Relaxed structures: YZn

In YZn, every Y atom was replaced by Cu, La or Dy. Each began in the structure of YZn, and the atoms and the lattice relaxed within its symmetry.

CuZn (Pm-3m), unstable to distortion according to a learned potential, relaxed in PBE (VASP):
{"group": "Pm-3m", "cell": {"a": 2.969}, "sites": [["Cu", "1a", 0, 0, 0], ["Zn", "1b", 0.5, 0.5, 0.5]]}

DyZn (Pm-3m), spin-polarized, relaxed in PBE (VASP):
{"group": "Pm-3m", "cell": {"a": 3.614}, "sites": [["Dy", "1a", 0, 0, 0], ["Zn", "1b", 0.5, 0.5, 0.5]]}
